Relaxed structures: SnSi2O6

In SnSi2O6, every Sn atom was replaced by Ti, Ge, Zr or Hf. Each began in the structure of SnSi2O6, and the atoms and the lattice relaxed within its symmetry.

GeSi2O6 (C222), held on the lattice of SnSi2O6, relaxed in PBEsol:
{"group": "C222", "cell": {"a": 5.213, "b": 9.537, "c": 5.867}, "sites": [["Ge", "2b", 0, 0.5, 0], ["O", "4h", 0, 0.22, 0.5], ["O", "8l", 0.1909, 0.3889, 0.174], ["Si", "4k", 0.25, 0.25, 0.3351]]}
